Relaxed structures: TiO2

In TiO2, one Ti atom in 8 was replaced by V or Pd. All runs used one cell of 24 atoms, in which the atoms and the lattice relaxed.

V substituting for Ti in TiO2 (Pnma), 1 in 8, spin-polarized, relaxed in PBE (GPAW):
24
Lattice="-5.9309 3.7447 0.0253 5.9309 3.7447 -0.0253 0.0385 -3.7447 -9.109" pbc="T T T"
O -2.665 0.936 -8.357
O 3.285 0.936 -8.429
Ti -2.886 -0.933 -7.877
Ti 3.045 -0.939 -7.903
O 1.54 -0.925 -6.951
O 1.54 2.798 -6.951
O -1.417 -0.961 -6.726
O -1.417 2.833 -6.726
Ti 0.089 -0.949 -5.784
Ti 0.089 2.821 -5.784
O 0.318 0.936 -5.291
O 0.347 4.681 -5.265
O -0.289 -0.927 -3.815
O -0.289 2.799 -3.815
Ti -0.041 0.936 -3.354
Ti -0.025 4.681 -3.287
O 1.459 0.936 -2.431
O 1.461 4.681 -2.339
O -1.554 0.936 -2.133
O -1.496 4.681 -2.14
Ti -3.016 4.681 -1.224
V 2.958 4.681 -1.236
O 2.679 2.81 -0.756
O -3.252 2.808 -0.731
